Hexagonal Li8CrO6 from first principles

The starting structure is Materials Project mp-780493.

VASP relaxed the atoms and the lattice in PBE+U, with PBE PAW potentials (Li_sv, O, Cr_pv), a 520 eV cutoff, Gaussian smearing of 0.05 eV, U = 3.7 eV on Cr d and 5×5×2 k-points along the computed cell's own vectors. r2SCAN was run once at that geometry, with no U, from the same starting spins. Its potential for Cr has the 3p shell in the core. The spins are collinear and spin–orbit coupling is left out, so no moment has an orbital part. An atom's moment is the part within a sphere round it, so the atoms' moments needn't add up to the cell's. In a test, such moments on V to Ni lay typically 0.2 to 0.4 μB from measured ordered moments. In a test, a search of spin orders like the one below ended with antiparallel spins for three in four known antiferromagnets, and with parallel ones for seven in eight ferromagnets.

Computing times, on virtual CPUs of a shared Intel Xeon server
Method | k-points | Work | Runs | Total CPU time
PBE+U (VASP) | 5×5×2 | 1 cell of 30 atoms, relaxed | 3 | 29 min
r2SCAN (VASP) | 5×5×2 | 1 cell of 30 atoms, fixed geometry | 1 | 63 min
A total includes any relaxation, mostly from another method's geometry, and further runs for band edges, spin states, other properties or references, whose cells and meshes can differ.

The PBE+U formation energy is against the pure elements, each relaxed by the same method but with no U on Cr. It includes the fitted corrections of Wang et al. (2021) that the Materials Project uses: −0.687 eV for each O and −1.999 eV for each Cr. In a test on known compounds, such values lay typically 0.05 eV per atom from measured enthalpies, and over 0.18 in one case of ten. It doesn't show whether the crystal is stable against other compounds.

The crystal is hexagonal, P63cm (No. 185), with a = 5.550 Å, c = 10.811 Å. These and the sites are of the conventional cell, and the computed one has 30 atoms.

Element | Site | Position | Spin moment in PBE+U (μB) | Spin moment in r2SCAN (μB)
Li | 6c | 0, 0.3135, 0.2672 | 0.00 | 0.00
Li | 6c | 0, 0.6064, 0.1284 | 0.00 | 0.00
Li | 4b | 1/3, 2/3, 0.4071 | 0.00 | 0.00
O | 6c | 0, 0.3100, 0.4499 | −0.01 | 0.02
O | 4b | 1/3, 2/3, 0.2169 | 0.00 | 0.00
O | 2a | 0, 0, 0.1659 | 0.01 | 0.04
Cr | 2a | 0, 0, 0.4952 | 1.96 | 1.84

Net spin moment of the 30-atom cell: PBE+U gives 4.00 μB, r2SCAN gives 4.00 μB
Formation energy: PBE+U gives −2.162 eV/atom
Volume: PBE+U gives 9.61 Å³ per atom

In PBE+U the state given has parallel spins, and a gap at the computed k-points. Its spins started with sizes of 4 μB on Cr. The crystal was first relaxed from a start with parallel spins, and one other pattern of signs was then tried at that geometry. The first state is the one given. The other had antiparallel spins that cancel, and lay within 1 meV per atom of Cr of it, above or below. So small a difference leaves the true order open. The relaxation kept the symmetry of the atoms and their starting spins. Any distortions of under 0.02 Å were then averaged out.